Relaxed structures: Ga3AlPAs3

In Ga3AlPAs3, every P atom was replaced by N or Sb. Each began in the structure of Ga3AlPAs3, and the atoms and the lattice relaxed within its symmetry.

Ga3AlPAs3 (P3m1), relaxed in SCAN+rVV10 (VASP):
{"group": "P3m1", "cell": {"a": 3.945, "c": 13.033}, "sites": [["Al", "1b", "1/3", "2/3", 0.5014], ["As", "1b", "1/3", "2/3", 0.1836], ["As", "1b", "1/3", "2/3", 0.6899], ["As", "1c", "2/3", "1/3", 0.4369], ["Ga", "1b", "1/3", "2/3", 0.9948], ["Ga", "1c", "2/3", "1/3", 0.2486], ["Ga", "1c", "2/3", "1/3", 0.7557], ["P", "1c", "2/3", "1/3", 0.9371]]}

Ga3AlPAs3 (P3m1), relaxed in r2SCAN+SOC (our DFT code):
{"group": "P3m1", "cell": {"a": 3.958, "c": 13.058}, "sites": [["Al", "1b", "1/3", "2/3", 0.5011], ["As", "1b", "1/3", "2/3", 0.1837], ["As", "1b", "1/3", "2/3", 0.6898], ["As", "1c", "2/3", "1/3", 0.4368], ["Ga", "1b", "1/3", "2/3", 0.995], ["Ga", "1c", "2/3", "1/3", 0.2485], ["Ga", "1c", "2/3", "1/3", 0.7556], ["P", "1c", "2/3", "1/3", 0.9374]]}

Ga3AlPAs3 (P3m1), relaxed in r2SCANh (our DFT code):
{"group": "P3m1", "cell": {"a": 3.951, "c": 13.034}, "sites": [["Al", "1b", "1/3", "2/3", 0.5011], ["As", "1b", "1/3", "2/3", 0.1837], ["As", "1b", "1/3", "2/3", 0.6899], ["As", "1c", "2/3", "1/3", 0.4367], ["Ga", "1b", "1/3", "2/3", 0.9951], ["Ga", "1c", "2/3", "1/3", 0.2485], ["Ga", "1c", "2/3", "1/3", 0.7556], ["P", "1c", "2/3", "1/3", 0.9374]]}

Ga3AlPAs3 (P3m1), relaxed in optB88-vdW (CP2K):
{"group": "P3m1", "cell": {"a": 4.019, "c": 13.261}, "sites": [["Al", "1b", "1/3", "2/3", 0.501], ["As", "1b", "1/3", "2/3", 0.1839], ["As", "1b", "1/3", "2/3", 0.6887], ["As", "1c", "2/3", "1/3", 0.4382], ["Ga", "1b", "1/3", "2/3", 0.995], ["Ga", "1c", "2/3", "1/3", 0.2491], ["Ga", "1c", "2/3", "1/3", 0.7551], ["P", "1c", "2/3", "1/3", 0.937]]}

Ga3AlNAs3 (P3m1), unstable to distortion according to a learned potential, relaxed in HSE06 (our DFT code):
{"group": "P3m1", "cell": {"a": 3.826, "c": 12.557}, "sites": [["Al", "1b", "1/3", "2/3", 0.5087], ["As", "1b", "1/3", "2/3", 0.1694], ["As", "1b", "1/3", "2/3", 0.7037], ["As", "1c", "2/3", "1/3", 0.436], ["Ga", "1b", "1/3", "2/3", 0.974], ["Ga", "1c", "2/3", "1/3", 0.2412], ["Ga", "1c", "2/3", "1/3", 0.78], ["N", "1c", "2/3", "1/3", 0.9351]]}

Ga3AlNAs3 (P3m1), unstable to distortion according to a learned potential, relaxed in optB88-vdW (CP2K):
{"group": "P3m1", "cell": {"a": 3.885, "c": 12.777}, "sites": [["Al", "1b", "1/3", "2/3", 0.5079], ["As", "1b", "1/3", "2/3", 0.1698], ["As", "1b", "1/3", "2/3", 0.7022], ["As", "1c", "2/3", "1/3", 0.4371], ["Ga", "1b", "1/3", "2/3", 0.9739], ["Ga", "1c", "2/3", "1/3", 0.2413], ["Ga", "1c", "2/3", "1/3", 0.7806], ["N", "1c", "2/3", "1/3", 0.9352]]}

Ga3AlSbAs3 (P3m1), relaxed in SCAN+rVV10 (VASP):
{"group": "P3m1", "cell": {"a": 4.067, "c": 13.432}, "sites": [["Al", "1b", "1/3", "2/3", 0.4959], ["As", "1b", "1/3", "2/3", 0.1938], ["As", "1b", "1/3", "2/3", 0.6798], ["As", "1c", "2/3", "1/3", 0.4373], ["Ga", "1b", "1/3", "2/3", 0.0115], ["Ga", "1c", "2/3", "1/3", 0.2536], ["Ga", "1c", "2/3", "1/3", 0.7401], ["Sb", "1c", "2/3", "1/3", 0.9361]]}

Ga3AlSbAs3 (P3m1), relaxed in r2SCAN+SOC (our DFT code):
{"group": "P3m1", "cell": {"a": 4.08, "c": 13.465}, "sites": [["Al", "1b", "1/3", "2/3", 0.4957], ["As", "1b", "1/3", "2/3", 0.1941], ["As", "1b", "1/3", "2/3", 0.6796], ["As", "1c", "2/3", "1/3", 0.4373], ["Ga", "1b", "1/3", "2/3", 0.0118], ["Ga", "1c", "2/3", "1/3", 0.2537], ["Ga", "1c", "2/3", "1/3", 0.7394], ["Sb", "1c", "2/3", "1/3", 0.9363]]}

Ga3AlSbAs3 (P3m1), relaxed in r2SCANh (our DFT code):
{"group": "P3m1", "cell": {"a": 4.07, "c": 13.433}, "sites": [["Al", "1b", "1/3", "2/3", 0.4958], ["As", "1b", "1/3", "2/3", 0.194], ["As", "1b", "1/3", "2/3", 0.6797], ["As", "1c", "2/3", "1/3", 0.4372], ["Ga", "1b", "1/3", "2/3", 0.0114], ["Ga", "1c", "2/3", "1/3", 0.2536], ["Ga", "1c", "2/3", "1/3", 0.7398], ["Sb", "1c", "2/3", "1/3", 0.9365]]}

Ga3AlSbAs3 (P3m1), relaxed in HSE06 (our DFT code):
{"group": "P3m1", "cell": {"a": 4.088, "c": 13.477}, "sites": [["Al", "1b", "1/3", "2/3", 0.4958], ["As", "1b", "1/3", "2/3", 0.1942], ["As", "1b", "1/3", "2/3", 0.6796], ["As", "1c", "2/3", "1/3", 0.4376], ["Ga", "1b", "1/3", "2/3", 0.0115], ["Ga", "1c", "2/3", "1/3", 0.2537], ["Ga", "1c", "2/3", "1/3", 0.7394], ["Sb", "1c", "2/3", "1/3", 0.9362]]}

Ga3AlSbAs3 (P3m1), relaxed in optB88-vdW (CP2K):
{"group": "P3m1", "cell": {"a": 4.15, "c": 13.7}, "sites": [["Al", "1b", "1/3", "2/3", 0.4961], ["As", "1b", "1/3", "2/3", 0.194], ["As", "1b", "1/3", "2/3", 0.6788], ["As", "1c", "2/3", "1/3", 0.4386], ["Ga", "1b", "1/3", "2/3", 0.0108], ["Ga", "1c", "2/3", "1/3", 0.254], ["Ga", "1c", "2/3", "1/3", 0.7396], ["Sb", "1c", "2/3", "1/3", 0.9362]]}
